Relaxed structures: MnFe3PtNi

In MnFe3PtNi at 2.5 GPa, every Mn atom was replaced by V, Cr, Cu or Hf. Each began in the structure of MnFe3PtNi, and the atoms and the lattice relaxed at 2.5 GPa within its symmetry.

MnFe3PtNi (Pmm2), at 2.5 GPa, spin-polarized, relaxed in HSE06 (doubtful):
{"group": "Pmm2", "cell": {"a": 2.709, "b": 3.773, "c": 7.751}, "sites": [["Fe", "1a", 0, 0, 0.3287], ["Fe", "1a", 0, 0, 0.6777], ["Fe", "1a", 0, 0, 0.9889], ["Mn", "1d", 0.5, 0.5, 0.1595], ["Ni", "1d", 0.5, 0.5, 0.8436], ["Pt", "1d", 0.5, 0.5, 0.5016]]}

VFe3PtNi (Pmm2), at 2.5 GPa, spin-polarized, relaxed in PBEsol (doubtful):
{"group": "Pmm2", "cell": {"a": 2.597, "b": 3.514, "c": 7.746}, "sites": [["Fe", "1a", 0, 0, 0.3167], ["Fe", "1a", 0, 0, 0.684], ["Fe", "1a", 0, 0, 0.9969], ["Ni", "1d", 0.5, 0.5, 0.8396], ["Pt", "1d", 0.5, 0.5, 0.5023], ["V", "1d", 0.5, 0.5, 0.1604]]}

CrFe3PtNi (Pmm2), at 2.5 GPa, spin-polarized, relaxed in PBEsol (doubtful):
{"group": "Pmm2", "cell": {"a": 2.57, "b": 3.525, "c": 7.673}, "sites": [["Cr", "1d", 0.5, 0.5, 0.161], ["Fe", "1a", 0, 0, 0.0009], ["Fe", "1a", 0, 0, 0.3137], ["Fe", "1a", 0, 0, 0.6834], ["Ni", "1d", 0.5, 0.5, 0.8405], ["Pt", "1d", 0.5, 0.5, 0.5006]]}

CuFe3PtNi (Pmm2), at 2.5 GPa, spin-polarized, relaxed in PBEsol:
{"group": "Pmm2", "cell": {"a": 2.572, "b": 3.625, "c": 7.583}, "sites": [["Cu", "1d", 0.5, 0.5, 0.1593], ["Fe", "1a", 0, 0, 0.324], ["Fe", "1a", 0, 0, 0.6799], ["Fe", "1a", 0, 0, 0.9967], ["Ni", "1d", 0.5, 0.5, 0.8398], ["Pt", "1d", 0.5, 0.5, 0.5004]]}

CuFe3PtNi (Pmm2), at 2.5 GPa, spin-polarized, relaxed in HSE06:
{"group": "Pmm2", "cell": {"a": 2.628, "b": 3.689, "c": 7.836}, "sites": [["Cu", "1d", 0.5, 0.5, 0.1607], ["Fe", "1a", 0, 0, 0.323], ["Fe", "1a", 0, 0, 0.682], ["Fe", "1a", 0, 0, 0.9946], ["Ni", "1d", 0.5, 0.5, 0.84], ["Pt", "1d", 0.5, 0.5, 0.4996]]}

HfFe3PtNi (Pmm2), at 2.5 GPa, spin-polarized, relaxed in PBEsol:
{"group": "Pmm2", "cell": {"a": 2.734, "b": 3.521, "c": 8.139}, "sites": [["Fe", "1a", 0, 0, 0.3483], ["Fe", "1a", 0, 0, 0.6811], ["Fe", "1a", 0, 0, 0.9707], ["Hf", "1d", 0.5, 0.5, 0.1595], ["Ni", "1d", 0.5, 0.5, 0.8287], ["Pt", "1d", 0.5, 0.5, 0.5117]]}

HfFe3PtNi (Pmm2), at 2.5 GPa, spin-polarized, relaxed in HSE06 (doubtful):
{"group": "Pmm2", "cell": {"a": 2.9, "b": 3.462, "c": 8.589}, "sites": [["Fe", "1a", 0, 0, 0.3561], ["Fe", "1a", 0, 0, 0.6803], ["Fe", "1a", 0, 0, 0.9645], ["Hf", "1d", 0.5, 0.5, 0.1607], ["Ni", "1d", 0.5, 0.5, 0.8278], ["Pt", "1d", 0.5, 0.5, 0.5106]]}
